Relaxed structures from a DFT study of Au on Al's site in AlAs (F-43m)

They can include metastable forms and reference structures, such as a clean host or a free molecule. Learned potentials proposed many of the starting structures, and made any amorphous part.

A periodic cell (Al26As27Au), relaxed in r2SCAN:
54
Lattice="-8.5181 0 8.5181 0 8.5181 8.5181 -8.5181 8.5181 0" pbc="T T T"
Al -5.684 5.652 0.037
Al -2.776 0.036 2.791
Al -2.848 5.667 2.832
Al -8.466 5.639 2.865
As -9.906 9.945 4.248
As -4.26 4.238 4.258
As -7.08 7.094 4.267
Al -5.742 0.035 5.726
Al -8.553 2.874 5.681
Al -0.051 5.64 5.654
Al -11.356 5.713 5.685
Al -5.671 5.667 5.684
Al -8.503 8.515 5.675
Al -11.379 11.315 5.668
As -7.105 4.267 7.105
As -9.936 7.125 7.106
As -4.246 7.096 7.086
As -12.806 9.938 7.128
As -7.083 9.941 7.09
As -9.953 12.721 7.081
Au -8.516 0.062 8.522
Al -11.334 2.861 8.48
Al -8.518 5.693 8.518
Al -2.834 5.652 8.477
Al -11.374 8.515 8.533
Al -5.662 8.514 8.504
Al -8.517 11.334 8.518
Al -5.698 2.865 8.555
As -9.93 4.267 9.932
As -12.793 7.096 9.949
As -7.1 7.124 9.931
As -9.951 9.941 9.945
As -4.231 9.938 9.908
As -9.896 15.49 9.937
As -15.574 9.97 10.012
As -7.084 12.723 9.953
As -12.776 12.805 9.952
Al -8.484 2.878 11.358
Al -5.676 5.717 11.354
Al -14.195 8.543 11.373
Al -8.532 8.515 11.362
Al -5.659 11.315 11.367
Al -11.366 11.367 11.367
As -9.955 7.092 12.768
As -12.775 9.946 12.78
As -7.13 9.946 12.788
As -15.594 12.808 12.777
As -9.958 12.807 12.778
As -12.774 15.659 12.779
Al -11.355 8.543 14.185
Al -14.185 11.369 14.191
As -9.977 9.969 15.547
As -12.775 12.804 15.607
As -15.659 15.492 15.618

A periodic cell (Al26As27Au, atomic moments summing to 1.1 μB), relaxed in r2SCAN:
54
Lattice="-8.5181 0 8.5181 0 8.5181 8.5181 -8.5181 8.5181 0" pbc="T T T"
Al -2.844 0.042 2.848
Al -2.82 5.635 2.825
Al -8.5 5.696 2.849
Al -5.622 8.483 2.898
Al -8.496 11.337 2.854
As -4.256 4.25 4.261
As -7.082 7.086 4.288
As -9.926 9.94 4.279
Al -2.89 8.494 5.626
Al -5.674 0.043 5.67
Al -5.691 5.635 5.699
Al -11.355 5.681 5.681
Al -8.51 8.508 5.692
Al -11.351 11.361 5.687
Al -5.682 11.362 5.684
As -7.113 4.209 7.109
As -9.93 7.088 7.107
As -4.281 7.091 7.086
As -12.762 9.939 7.109
As -7.101 9.947 7.103
As -9.936 12.79 7.098
Au -8.525 0.192 8.512
Al -8.518 5.648 8.518
Al -14.192 5.697 8.536
Al -2.837 5.702 8.5
Al -11.346 8.509 8.525
Al -5.688 8.511 8.513
Al -14.187 11.335 8.538
Al -2.852 11.338 8.489
Al -8.515 11.372 8.52
As -9.925 4.209 9.925
As -7.108 7.091 9.928
As -9.935 9.948 9.933
As -4.272 9.941 9.927
As -12.768 12.793 9.941
As -7.095 12.791 9.942
As -12.75 7.087 9.952
As -9.954 15.611 9.971
As -15.5 9.919 10.061
Al -8.525 8.511 11.346
Al -5.684 5.683 11.352
Al -11.354 11.362 11.354
Al -5.681 11.36 11.353
As -9.951 7.09 12.752
As -7.11 9.943 12.759
As -12.778 9.963 12.777
As -15.612 12.794 12.788
As -9.944 12.795 12.764
As -12.779 15.618 12.776
Al -8.535 5.7 14.195
Al -8.549 11.34 14.178
As -10.054 9.937 15.493
As -12.788 12.794 15.612
As -15.588 15.612 15.595

A periodic cell (Al26As27Au, charge +2), relaxed in r2SCAN:
54
Lattice="-8.5181 0 8.5181 0 8.5181 8.5181 -8.5181 8.5181 0" pbc="T T T"
Al -2.825 5.607 2.822
Al -2.883 0.108 2.873
Al -8.479 5.715 2.863
Al -5.585 8.439 2.939
Al -8.529 11.327 2.869
As -4.267 4.239 4.258
As -7.086 7.083 4.316
As -9.934 9.936 4.306
Al -5.655 0.108 5.639
Al -2.936 8.453 5.588
Al -2.835 2.87 5.692
Al -5.705 5.607 5.699
Al -11.351 5.693 5.692
Al -8.515 8.507 5.713
Al -5.699 11.362 5.696
As -7.133 4.186 7.114
As -9.931 7.081 7.115
As -4.323 7.089 7.077
As -12.742 9.936 7.109
As -7.117 9.956 7.106
As -9.938 12.81 7.104
Au -8.526 0.161 8.521
Al -8.529 5.641 8.518
Al -2.866 5.723 8.462
Al -11.334 8.509 8.528
Al -5.722 8.511 8.506
Al -14.186 11.326 8.507
Al -2.868 11.322 8.514
Al -8.525 11.384 8.517
Al -14.182 5.716 8.565
As -9.925 4.183 9.917
As -7.128 7.086 9.917
As -4.311 9.938 9.921
As -9.94 9.959 9.923
As -12.78 12.79 9.947
As -7.112 12.81 9.929
As -12.727 7.081 9.957
As -9.983 15.638 9.985
As -15.491 9.837 10.081
Al -5.707 5.698 11.338
Al -8.541 8.513 11.32
Al -11.351 11.363 11.342
Al -5.701 11.385 11.342
As -9.964 7.088 12.722
As -7.125 9.94 12.73
As -12.784 9.982 12.778
As -15.61 12.79 12.787
As -9.959 12.794 12.762
As -12.787 15.6 12.774
Al -8.575 5.72 14.176
Al -8.539 11.329 14.166
As -10.068 9.847 15.483
As -12.79 12.788 15.606
As -15.58 15.639 15.576

A periodic cell (Al26As27Au, charge -2), relaxed in r2SCAN:
54
Lattice="-8.5181 0 8.5181 0 8.5181 8.5181 -8.5181 8.5181 0" pbc="T T T"
As -4.254 4.251 4.264
As -7.095 7.083 4.256
As -9.936 9.927 4.258
Al -5.681 5.67 5.694
Al -8.512 8.502 5.673
Al -11.347 11.343 5.69
As -7.088 4.229 7.107
As -9.93 7.081 7.106
As -4.241 7.08 7.109
As -12.779 9.927 7.101
As -7.092 9.923 7.107
As -9.932 12.78 7.105
Au -8.506 0.142 8.523
Al -8.51 5.645 8.527
Al -11.364 8.502 8.524
Al -5.658 8.501 8.527
Al -8.512 11.358 8.524
Al -14.191 11.333 8.569
Al -11.32 14.208 8.576
As -9.93 4.229 9.948
As -12.782 7.083 9.942
As -7.09 7.08 9.947
As -9.93 9.923 9.944
As -12.759 12.771 9.941
As -7.093 12.78 9.943
As -4.242 9.925 9.951
As -15.536 9.984 10.021
As -9.936 15.604 9.956
Al -8.559 14.208 11.336
Al -11.343 5.669 11.355
Al -14.197 8.533 11.358
Al -8.51 8.501 11.378
Al -16.988 11.332 11.364
Al -11.357 11.344 11.378
Al -5.679 11.342 11.356
Al -14.181 14.166 11.374
Al -11.333 16.975 11.35
As -9.928 7.08 12.795
As -12.768 9.913 12.786
As -7.085 9.925 12.793
As -15.614 12.77 12.794
As -9.92 12.768 12.778
As -12.767 15.601 12.786
Al -11.341 8.532 14.213
Al -14.178 11.344 14.197
Al -8.548 11.33 14.21
Al -16.981 14.207 14.232
Al -11.354 14.162 14.199
Al -14.204 16.975 14.22
As -10 9.982 15.552
As -12.776 12.768 15.633
As -15.598 15.601 15.613
Al -11.344 11.33 17.005
Al -14.218 14.208 16.995

A periodic cell (Al26As27Au, charge -1, atomic moments summing to 0.6 μB), relaxed in r2SCAN:
54
Lattice="-8.5181 0 8.5181 0 8.5181 8.5181 -8.5181 8.5181 0" pbc="T T T"
Al -11.313 8.51 2.803
As -9.916 9.937 4.242
As -4.254 4.245 4.255
As -7.083 7.09 4.252
Al -11.355 5.686 5.677
Al -5.675 5.668 5.682
Al -8.504 8.511 5.666
Al -11.361 11.326 5.668
Al -8.522 14.18 5.675
As -7.097 4.252 7.1
As -9.932 7.11 7.1
As -4.243 7.091 7.087
As -12.792 9.939 7.11
As -7.087 9.936 7.092
As -9.944 12.749 7.085
Au -8.519 0.091 8.516
Al -8.513 5.675 8.515
Al -11.369 8.512 8.523
Al -5.659 8.511 8.507
Al -8.514 11.347 8.516
Al -11.345 14.182 8.513
Al -5.682 14.183 8.519
Al -14.203 11.364 8.558
As -9.927 4.25 9.93
As -12.783 7.092 9.943
As -7.096 7.11 9.932
As -9.942 9.937 9.94
As -4.233 9.935 9.918
As -7.084 12.75 9.945
As -12.77 12.794 9.942
As -9.924 15.534 9.939
As -15.551 9.98 10.004
Al -11.35 5.666 11.346
Al -5.673 5.689 11.357
Al -14.193 8.543 11.358
Al -8.523 8.512 11.364
Al -5.664 11.326 11.357
Al -16.989 11.366 11.351
Al -11.362 11.363 11.365
Al -8.507 14.179 11.357
As -9.944 7.09 12.776
As -12.772 9.938 12.776
As -7.109 9.94 12.784
As -15.603 12.794 12.778
As -9.94 12.793 12.773
As -12.774 15.636 12.777
Al -11.351 8.543 14.191
Al -5.715 8.515 14.23
Al -14.183 11.362 14.188
Al -8.552 11.366 14.198
As -9.992 9.983 15.542
As -12.775 12.792 15.61
As -15.62 15.537 15.611
Al -11.34 11.361 16.99

A periodic cell (Al26As27Au, charge +1, atomic moments summing to 0.6 μB), relaxed in r2SCAN:
54
Lattice="-8.5181 0 8.5181 0 8.5181 8.5181 -8.5181 8.5181 0" pbc="T T T"
Al -5.659 5.675 0.045
Al -2.82 0.064 2.83
Al -2.827 5.637 2.827
Al -8.462 5.669 2.865
Al -5.623 8.49 2.893
As -4.252 4.234 4.257
As -7.073 7.086 4.287
As -9.91 9.937 4.271
Al -2.88 8.503 5.625
Al -5.692 0.067 5.682
Al -5.676 5.637 5.689
Al -11.345 5.703 5.687
Al -0.045 5.678 5.656
Al -8.497 8.51 5.69
Al -11.354 11.347 5.678
As -7.111 4.229 7.105
As -9.925 7.106 7.107
As -4.27 7.09 7.08
As -12.767 9.935 7.115
As -7.089 9.945 7.097
As -9.934 12.761 7.093
Au -8.527 0.117 8.504
Al -8.514 5.67 8.515
Al -2.84 5.682 8.469
Al -11.348 8.51 8.529
Al -5.677 8.511 8.504
Al -14.195 11.353 8.521
Al -8.512 11.351 8.518
As -9.919 4.227 9.92
As -7.104 7.107 9.922
As -9.939 9.944 9.936
As -4.256 9.938 9.912
As -12.774 12.792 9.945
As -7.088 12.759 9.94
As -12.751 7.087 9.953
As -15.523 9.903 10.038
As -9.928 15.555 9.966
Al -5.686 5.704 11.342
Al -8.527 8.511 11.344
Al -5.669 11.345 11.355
Al -17.021 11.359 11.365
Al -11.353 11.363 11.351
As -9.953 7.09 12.748
As -7.119 9.942 12.761
As -12.774 9.962 12.772
As -15.595 12.793 12.779
As -9.953 12.799 12.766
As -12.775 15.625 12.774
Al -14.192 11.362 14.199
Al -8.538 11.366 14.178
As -10.023 9.925 15.505
As -12.776 12.795 15.6
As -15.598 15.556 15.601
Al -11.355 11.357 17.011

A periodic cell (Al26As27Au, charge +1, atomic moments summing to 1.7 μB), relaxed in r2SCAN:
54
Lattice="-8.5181 0 8.5181 0 8.5181 8.5181 -8.5181 8.5181 0" pbc="T T T"
Al -2.85 2.852 0.031
Al -5.663 5.661 0.031
Al -5.668 2.848 2.837
Al -2.848 5.679 2.836
Al -2.857 0.04 2.864
Al -0.05 2.854 2.858
Al -8.481 5.656 2.875
Al -5.668 8.502 2.862
As -4.257 4.267 4.259
As -7.096 7.104 4.28
As -9.941 9.938 4.284
Al -0.041 5.662 5.646
Al -5.66 0.039 5.655
Al -2.847 2.848 5.681
Al -8.465 2.851 5.662
Al -11.345 5.68 5.694
Al -5.667 5.679 5.682
Al -8.516 8.518 5.696
Al -2.85 8.506 5.656
Al -5.685 11.35 5.68
As -7.094 4.273 7.103
As -9.938 7.104 7.107
As -4.257 7.109 7.097
As -12.767 9.937 7.1
As -7.098 9.944 7.104
As -9.936 12.773 7.097
Al -5.665 2.852 8.486
Al -8.516 5.687 8.518
Al -2.855 5.663 8.486
Al -11.355 8.517 8.524
Al -5.68 8.52 8.512
Al -8.518 11.356 8.519
Au -8.52 17.017 8.522
As -9.939 4.274 9.933
As -12.779 7.107 9.94
As -7.096 7.106 9.929
As -9.938 9.943 9.934
As -4.266 9.938 9.937
As -7.099 12.772 9.94
As -15.579 9.989 9.989
As -12.778 12.774 9.951
As -9.989 15.554 10.009
Al -5.691 5.684 11.344
Al -8.518 8.519 11.34
Al -11.35 11.349 11.358
As -9.941 7.108 12.756
As -7.091 9.938 12.753
As -12.779 9.951 12.777
As -15.609 12.773 12.766
As -9.945 12.767 12.792
As -12.776 15.596 12.778
As -15.564 15.557 15.55
As -9.971 9.988 15.566
As -12.776 12.773 15.605

A periodic cell (Al63As64Au, atomic moments summing to 1.1 μB), relaxed in r2SCAN:
128
Lattice="-11.3574 0 11.3574 0 11.3574 11.3574 -11.3574 11.3574 0" pbc="T T T"
Al -8.518 8.534 0.022
Al -2.837 0.023 2.837
Al -2.828 5.647 2.827
Al -11.338 8.531 2.845
Al -5.665 8.498 2.842
Al -11.338 14.174 2.845
Al -8.457 11.338 2.903
As -4.258 4.249 4.258
As -7.097 7.09 4.262
As -9.923 9.93 4.282
As -12.771 12.775 4.269
Al -5.681 0.014 5.678
Al -5.679 5.666 5.68
Al -14.195 8.522 5.681
Al -8.516 8.497 5.696
Al -2.842 8.499 5.666
Al -5.68 11.348 5.679
Al -11.353 11.35 5.687
Al -14.194 14.194 5.683
Al -8.515 14.195 5.687
Al -11.356 17.037 5.683
As -7.101 4.25 7.1
As -9.939 7.078 7.108
As -4.262 7.09 7.097
As -12.774 9.933 7.106
As -7.099 9.929 7.101
As -15.613 12.776 7.104
As -9.937 12.776 7.104
As -12.776 15.618 7.1
Al -8.524 0.024 8.52
Al -8.532 5.647 8.531
Al -17.036 8.523 8.522
Al -11.357 8.505 8.522
Al -5.691 8.499 8.518
Al -0.022 8.536 8.518
Al -8.519 11.349 8.52
Al -2.902 11.346 8.455
Al -14.194 11.353 8.523
Al -17.035 14.194 8.522
Al -11.357 14.197 8.521
Al -5.688 14.196 8.514
Al -14.198 17.033 8.519
Al -8.524 17.046 8.523
As -9.951 4.219 9.947
As -12.776 7.086 9.941
As -7.109 7.08 9.938
As -15.612 9.933 9.943
As -9.941 9.931 9.939
As -4.277 9.934 9.923
As -18.45 12.775 9.945
As -12.776 12.778 9.94
As -7.104 12.776 9.936
As -15.617 15.618 9.94
As -9.94 15.622 9.94
As -12.78 18.459 9.935
Al -2.837 8.537 11.337
Al -2.848 14.178 11.33
Au -11.368 0.173 11.35
Al -11.359 5.655 11.357
Al -14.195 8.505 11.359
Al -8.523 8.505 11.356
Al -17.031 11.35 11.363
Al -11.358 11.352 11.358
Al -5.686 11.352 11.353
Al -19.876 14.172 11.378
Al -14.196 14.197 11.359
Al -8.52 14.198 11.357
Al -17.034 17.037 11.359
Al -11.357 17.043 11.359
Al -5.684 17.038 11.354
As -12.769 4.219 12.766
As -15.608 7.079 12.777
As -9.943 7.086 12.773
As -18.436 9.93 12.793
As -12.777 9.931 12.775
As -7.106 9.934 12.772
As -15.614 12.776 12.779
As -9.941 12.778 12.775
As -4.266 12.776 12.769
As -18.45 15.619 12.784
As -12.777 15.622 12.776
As -7.099 15.618 12.775
As -15.612 18.47 12.774
As -9.935 18.458 12.782
As -12.79 21.28 12.801
As -21.193 12.754 12.886
Al -11.36 8.505 14.193
Al -5.683 8.523 14.193
Al -14.197 11.349 14.196
Al -8.524 11.353 14.192
Al -17.03 14.195 14.201
Al -11.36 14.198 14.195
Al -5.681 14.194 14.192
Al -19.875 17.035 14.199
Al -14.193 17.046 14.192
Al -8.518 17.032 14.198
As -12.778 7.08 15.607
As -15.617 9.929 15.616
As -9.944 9.934 15.609
As -18.426 12.787 15.649
As -12.78 12.777 15.611
As -7.105 12.776 15.61
As -21.289 15.62 15.626
As -15.615 15.629 15.611
As -9.942 15.619 15.616
As -18.457 18.461 15.616
As -12.777 18.467 15.613
As -15.616 21.299 15.614
Al -8.524 8.523 17.033
Al -11.364 11.352 17.029
Al -14.203 14.197 17.027
Al -8.523 14.195 17.033
Al -17.038 17.039 17.036
Al -11.363 17.038 17.032
As -12.793 9.934 18.436
As -15.652 12.789 18.421
As -9.948 12.777 18.447
As -12.788 15.625 18.442
As -18.462 15.629 18.46
As -21.299 18.469 18.46
As -15.62 18.462 18.454
As -18.46 21.299 18.457
Al -11.387 14.18 19.864
Al -14.202 17.036 19.872
As -12.887 12.77 21.182
As -15.63 15.623 21.287
As -18.462 18.468 21.298
As -21.277 21.281 21.28

A periodic cell (Al63As64Au, charge +2), relaxed in r2SCAN:
128
Lattice="-11.3574 0 11.3574 0 11.3574 11.3574 -11.3574 11.3574 0" pbc="T T T"
Al -5.679 5.681 0.011
Al -2.827 5.642 2.828
Al -8.516 5.688 2.84
Al -2.865 0.075 2.866
Al -5.65 8.485 2.851
Al -11.311 8.554 2.857
Al -8.415 11.314 2.945
Al -11.356 14.167 2.856
As -4.256 4.245 4.257
As -7.092 7.087 4.265
As -9.913 9.933 4.309
As -12.765 12.774 4.297
Al -5.679 0.054 5.678
Al -11.348 5.683 5.676
Al -5.678 5.665 5.679
Al -0.012 5.682 5.681
Al -14.187 8.534 5.692
Al -8.505 8.485 5.709
Al -2.849 8.487 5.651
Al -5.678 11.329 5.679
Al -11.343 11.352 5.716
Al -14.194 14.214 5.697
Al -8.51 14.197 5.698
As -7.101 4.245 7.1
As -9.94 7.075 7.117
As -4.263 7.088 7.093
As -12.771 9.932 7.116
As -7.104 9.928 7.106
As -15.602 12.779 7.113
As -9.93 12.787 7.113
As -12.772 15.626 7.111
Al -2.938 11.325 8.415
Al -8.494 0.075 8.489
Al -5.662 2.856 8.52
Al -8.53 5.642 8.528
Al -14.196 5.679 8.518
Al -2.84 5.689 8.517
Al -17.023 8.535 8.527
Al -11.352 8.507 8.53
Al -5.704 8.488 8.508
Al -14.183 11.358 8.532
Al -8.522 11.351 8.524
Al -11.354 14.205 8.528
Al -5.695 14.197 8.511
As -12.774 7.082 9.94
As -7.119 7.077 9.939
As -15.599 9.933 9.944
As -9.942 9.934 9.941
As -4.302 9.94 9.913
As -18.421 12.773 9.948
As -12.772 12.786 9.942
As -7.112 12.787 9.931
As -15.605 15.625 9.942
As -9.937 15.635 9.937
As -12.773 18.473 9.94
As -9.958 4.206 9.952
Al -5.677 5.682 11.342
Al -2.846 8.563 11.307
Al -5.713 11.354 11.345
Au -11.359 0.147 11.356
Al -11.358 5.663 11.357
Al -14.184 8.506 11.362
Al -8.531 8.508 11.352
Al -19.863 8.557 11.405
Al -17.001 11.352 11.37
Al -11.357 11.359 11.357
Al -19.866 14.163 11.355
Al -14.187 14.205 11.359
Al -8.526 14.205 11.355
Al -2.852 14.166 11.351
Al -11.355 17.048 11.358
As -12.759 4.206 12.76
As -15.596 7.075 12.775
As -9.942 7.083 12.772
As -18.408 9.935 12.801
As -12.774 9.934 12.772
As -7.116 9.934 12.769
As -15.602 12.787 12.782
As -9.944 12.787 12.771
As -4.291 12.774 12.764
As -18.453 15.606 12.791
As -12.777 15.635 12.776
As -7.109 15.626 12.772
As -15.61 18.483 12.776
As -9.939 18.473 12.776
As -12.803 21.316 12.818
As -21.179 12.687 12.901
Al -8.521 5.682 14.194
Al -11.362 8.508 14.183
Al -5.693 8.536 14.186
Al -14.191 11.351 14.191
Al -8.532 11.36 14.181
Al -17.017 14.196 14.203
Al -11.359 14.206 14.187
Al -5.695 14.213 14.193
Al -14.188 17.058 14.187
As -12.774 7.076 15.597
As -15.609 9.928 15.609
As -9.945 9.934 15.597
As -12.784 12.788 15.6
As -7.113 12.78 15.6
As -21.28 15.609 15.623
As -15.613 15.643 15.611
As -9.943 15.627 15.604
As -18.459 18.464 15.613
As -12.778 18.48 15.612
As -15.622 21.294 15.621
As -18.408 12.797 15.663
Al -8.528 8.536 17.021
Al -11.37 11.355 16.998
Al -14.204 14.199 17.017
Al -8.521 14.214 17.017
Al -17.037 17.055 17.034
As -12.8 9.938 18.409
As -15.664 12.797 18.407
As -9.95 12.776 18.419
As -12.792 15.612 18.445
As -18.451 21.294 18.449
As -18.459 15.643 18.46
As -21.294 18.481 18.461
As -15.615 18.463 18.457
Al -11.404 8.559 19.862
Al -11.366 14.171 19.854
Al -19.883 17.058 19.885
As -12.888 12.698 21.175
As -15.621 15.608 21.281
As -18.46 18.481 21.295
As -21.259 21.316 21.261

A periodic cell (Al63As64Au, charge -2), relaxed in r2SCAN:
128
Lattice="-11.3574 0 11.3574 0 11.3574 11.3574 -11.3574 11.3574 0" pbc="T T T"
As -9.941 9.938 4.243
As -12.781 12.779 4.243
As -4.259 4.26 4.257
As -7.101 7.103 4.256
Al -5.68 5.682 5.678
Al -8.529 8.531 5.669
Al -11.359 11.359 5.654
Al -14.186 14.189 5.67
As -7.1 4.26 7.099
As -9.936 7.096 7.093
As -4.258 7.103 7.1
As -12.776 9.941 7.093
As -7.093 9.94 7.092
As -15.619 12.782 7.095
As -9.941 12.776 7.094
As -12.777 15.625 7.094
Al -8.529 5.669 8.529
Al -11.36 8.512 8.513
Al -5.67 8.531 8.528
Al -14.201 11.354 8.513
Al -8.513 11.36 8.513
Al -17.045 14.189 8.529
Al -11.355 14.203 8.513
Al -14.185 17.048 8.529
As -9.937 4.243 9.939
As -12.775 7.094 9.94
As -7.094 7.096 9.936
As -15.621 9.941 9.939
As -9.937 9.937 9.936
As -4.243 9.937 9.941
As -18.472 12.779 9.934
As -12.779 12.78 9.936
As -7.094 12.776 9.941
As -15.62 15.625 9.937
As -9.94 15.624 9.939
As -12.777 18.477 9.938
Au -11.357 0.104 11.352
Al -11.357 5.654 11.358
Al -14.202 8.512 11.354
Al -8.513 8.513 11.36
Al -17.06 11.359 11.356
Al -11.358 11.357 11.357
Al -5.654 11.358 11.358
Al -19.884 14.185 11.397
Al -14.202 14.203 11.36
Al -8.514 14.203 11.354
Al -17.032 17.043 11.374
Al -11.358 17.063 11.357
Al -14.172 19.9 11.404
As -12.777 4.243 12.778
As -15.622 7.096 12.778
As -9.94 7.095 12.775
As -18.472 9.938 12.773
As -12.779 9.937 12.778
As -7.094 9.94 12.776
As -21.239 12.83 12.834
As -15.621 12.776 12.774
As -9.937 12.78 12.778
As -4.243 12.778 12.78
As -18.442 15.632 12.773
As -12.775 15.624 12.775
As -7.095 15.625 12.776
As -15.621 18.455 12.775
As -9.939 18.477 12.775
As -12.793 21.282 12.794
Al -14.186 5.669 14.185
Al -17.046 8.531 14.185
Al -11.354 8.512 14.202
Al -19.886 11.391 14.186
Al -14.202 11.36 14.202
Al -8.514 11.354 14.201
Al -22.676 14.185 14.188
Al -17.044 14.199 14.2
Al -11.361 14.203 14.201
Al -5.67 14.189 14.185
Al -19.872 17.028 14.2
Al -14.2 17.045 14.201
Al -8.531 17.048 14.184
Al -17.028 19.872 14.201
Al -11.403 19.9 14.172
Al -14.176 22.669 14.176
As -12.779 7.096 15.621
As -15.623 9.94 15.621
As -9.939 9.94 15.621
As -18.446 12.776 15.626
As -12.774 12.776 15.621
As -7.096 12.782 15.618
As -21.299 15.632 15.629
As -15.614 15.615 15.616
As -9.938 15.625 15.619
As -18.456 18.457 15.616
As -12.775 18.454 15.621
As -15.625 21.302 15.625
Al -14.187 8.53 17.045
Al -17.036 11.38 17.036
Al -19.873 14.199 17.028
Al -14.198 14.199 17.046
Al -8.53 14.189 17.044
Al -22.698 17.042 17.04
Al -17.035 17.034 17.037
Al -11.375 17.042 17.032
Al -19.871 19.872 17.044
Al -14.201 19.872 17.028
Al -17.036 22.706 17.036
Al -11.356 11.358 17.06
As -15.625 12.775 18.447
As -12.772 15.631 18.444
As -18.446 21.302 18.446
As -12.774 9.937 18.471
As -9.934 12.778 18.471
As -18.457 15.615 18.458
As -21.297 18.454 18.451
As -15.615 18.457 18.457
Al -14.187 11.39 19.886
Al -17.027 14.199 19.874
Al -11.394 14.185 19.886
Al -19.872 17.045 19.872
Al -14.199 17.027 19.873
Al -22.669 19.899 19.899
Al -17.044 19.872 19.871
Al -19.895 22.669 19.895
As -12.836 12.832 21.236
As -15.629 15.631 21.3
As -18.451 18.454 21.297
As -21.276 21.28 21.276
Al -14.187 14.185 22.677
Al -17.04 17.042 22.698
Al -19.9 19.899 22.668

A periodic cell (Al63As64Au, charge -1, atomic moments summing to 0.6 μB), relaxed in r2SCAN:
128
Lattice="-11.3574 0 11.3574 0 11.3574 11.3574 -11.3574 11.3574 0" pbc="T T T"
Al -14.145 11.352 2.792
As -12.76 12.782 4.241
As -4.255 4.254 4.255
As -7.097 7.094 4.258
As -9.929 9.936 4.251
Al -5.678 -0.001 5.678
Al -5.678 5.671 5.677
Al -14.193 8.521 5.672
Al -8.519 8.52 5.676
Al -11.351 11.354 5.663
Al -14.188 14.183 5.665
As -7.101 4.255 7.1
As -9.935 7.096 7.096
As -4.259 7.093 7.096
As -12.773 9.943 7.095
As -7.091 9.936 7.093
As -15.618 12.777 7.098
As -9.934 12.776 7.093
As -12.776 15.61 7.089
Al -14.2 5.687 8.513
Al -8.525 5.671 8.526
Al -17.044 8.522 8.521
Al -11.356 8.517 8.514
Al -5.673 8.521 8.521
Al -14.198 11.354 8.517
Al -8.511 11.356 8.512
Al -17.051 14.183 8.526
Al -11.353 14.194 8.513
Al -14.201 17.019 8.513
Al -11.363 19.862 8.517
As -9.94 4.253 9.94
As -12.775 7.104 9.939
As -7.095 7.097 9.935
As -15.621 9.943 9.941
As -9.935 9.94 9.935
As -4.245 9.937 9.929
As -12.778 12.778 9.937
As -7.091 12.775 9.935
As -15.626 15.61 9.938
As -9.935 15.615 9.935
As -12.786 18.435 9.927
As -18.477 12.782 9.954
Au -11.361 0.08 11.357
Al -11.356 5.672 11.357
Al -14.201 8.517 11.357
Al -8.513 8.517 11.357
Al -17.054 11.355 11.362
Al -11.357 11.356 11.357
Al -5.659 11.354 11.351
Al -19.887 14.207 11.399
Al -14.202 14.194 11.36
Al -8.511 14.194 11.353
Al -17.034 17.039 11.363
Al -11.357 17.035 11.357
Al -14.188 19.865 11.353
Al -8.527 19.867 11.361
As -12.772 4.253 12.773
As -15.619 7.097 12.777
As -9.938 7.104 12.775
As -18.468 9.938 12.784
As -12.779 9.94 12.778
As -7.093 9.943 12.772
As -21.24 12.825 12.841
As -15.623 12.776 12.778
As -9.937 12.778 12.776
As -4.236 12.78 12.759
As -18.443 15.639 12.782
As -12.779 15.616 12.778
As -7.088 15.61 12.775
As -9.929 18.435 12.786
As -15.619 18.455 12.774
As -12.763 21.215 12.774
Al -14.188 5.67 14.186
Al -8.513 5.688 14.201
Al -17.041 8.521 14.192
Al -11.357 8.517 14.199
Al -5.671 8.522 14.193
Al -19.875 11.389 14.2
Al -14.203 11.357 14.201
Al -8.515 11.354 14.196
Al -22.673 14.211 14.192
Al -17.041 14.201 14.202
Al -11.361 14.195 14.201
Al -5.662 14.182 14.186
Al -14.198 17.041 14.198
Al -8.512 17.019 14.199
Al -11.351 19.861 14.197
As -12.779 7.096 15.616
As -15.623 9.936 15.62
As -9.94 9.943 15.618
As -18.442 12.781 15.63
As -12.779 12.776 15.62
As -7.096 12.777 15.615
As -21.288 15.641 15.632
As -15.617 15.623 15.616
As -9.938 15.611 15.624
As -18.452 18.472 15.619
As -12.775 18.452 15.622
As -15.6 21.308 15.601
Al -14.195 8.52 17.037
Al -8.521 8.522 17.042
Al -17.036 11.372 17.035
Al -19.87 14.202 17.032
Al -14.201 14.202 17.04
Al -8.525 14.184 17.046
Al -22.709 17.039 17.037
Al -17.035 17.044 17.036
Al -11.363 17.039 17.033
Al -11.362 11.355 17.05
As -15.629 12.78 18.441
As -12.783 15.641 18.439
As -21.296 18.453 18.449
As -12.785 9.935 18.461
As -9.953 12.783 18.471
As -18.454 15.623 18.456
As -15.619 18.471 18.454
As -18.471 21.308 18.47
Al -14.196 11.389 19.87
Al -8.568 11.354 19.922
Al -17.029 14.201 19.87
Al -11.396 14.212 19.878
Al -19.874 17.041 19.874
As -12.831 12.827 21.227
As -15.628 15.638 21.29
As -18.453 18.455 21.297
As -21.309 21.218 21.297
Al -14.183 14.205 22.672
Al -17.038 17.039 22.707

A periodic cell (Al26As27Au, charge +2), relaxed in HSE06:
54
Lattice="-8.5181 0 8.5181 0 8.5181 8.5181 -8.5181 8.5181 0" pbc="T T T"
Al -5.662 5.705 0.059
Al -2.83 5.61 2.822
Al -2.879 0.122 2.869
Al -8.472 5.703 2.867
Al -5.577 8.43 2.95
Al -8.529 11.329 2.858
As -4.267 4.241 4.259
As -7.091 7.085 4.316
As -9.926 9.942 4.303
Al -5.662 0.125 5.644
Al -2.944 8.446 5.581
Al -2.837 2.864 5.689
Al -5.703 5.611 5.696
Al -11.347 5.692 5.696
Al -0.068 5.712 5.653
Al -8.516 8.508 5.713
Al -5.703 11.359 5.697
As -7.131 4.196 7.112
As -9.929 7.085 7.114
As -4.323 7.091 7.08
As -12.744 9.941 7.116
As -7.117 9.954 7.108
As -9.937 12.801 7.105
Au -8.526 0.182 8.516
Al -8.528 5.642 8.517
Al -2.866 5.714 8.453
Al -11.332 8.508 8.526
Al -5.721 8.509 8.509
Al -14.197 11.324 8.507
Al -2.86 11.326 8.513
Al -8.526 11.374 8.519
As -9.926 4.195 9.918
As -7.128 7.086 9.916
As -4.309 9.945 9.914
As -9.938 9.953 9.926
As -12.782 12.788 9.947
As -7.115 12.802 9.93
As -12.727 7.087 9.953
As -9.975 15.631 9.982
As -15.485 9.823 10.089
Al -5.708 5.698 11.336
Al -8.535 8.51 11.322
Al -11.346 11.361 11.338
Al -5.698 11.383 11.344
As -9.964 7.091 12.719
As -7.13 9.949 12.731
As -12.783 9.992 12.776
As -15.611 12.791 12.786
As -9.959 12.792 12.765
As -12.787 15.605 12.778
Al -8.538 11.331 14.175
As -10.076 9.841 15.475
As -12.792 12.789 15.604
As -15.583 15.629 15.579
